Relaxed structures: ZrSi3O8

In ZrSi3O8, every Zr atom was replaced by C, Ti, Sn or Hf. Each began in the structure of ZrSi3O8, and the atoms and the lattice relaxed within its symmetry.

CSi3O8 (Fmm2), unstable to distortion according to a learned potential, relaxed in r2SCAN (VASP):
{"group": "Fmm2", "cell": {"a": 5.02, "b": 12.386, "c": 11.89}, "sites": [["C", "4a", 0, 0, 0.8258], ["O", "8b", 0.25, 0.25, 0.4876], ["O", "8c", 0, 0.0922, 0.8886], ["O", "8c", 0, 0.1062, 0.1114], ["O", "8d", 0.2265, 0, 0.7595], ["Si", "4a", 0, 0, 0.1895], ["Si", "8c", 0, 0.1719, 0.9953]]}

CSi3O8 (Fmm2), unstable to distortion according to a learned potential, relaxed in PBEsol (VASP):
{"group": "Fmm2", "cell": {"a": 5.038, "b": 12.434, "c": 11.928}, "sites": [["C", "4a", 0, 0, 0.8258], ["O", "8b", 0.25, 0.25, 0.4872], ["O", "8c", 0, 0.0921, 0.8884], ["O", "8c", 0, 0.1066, 0.112], ["O", "8d", 0.2257, 0, 0.7595], ["Si", "4a", 0, 0, 0.1897], ["Si", "8c", 0, 0.1716, 0.9952]]}
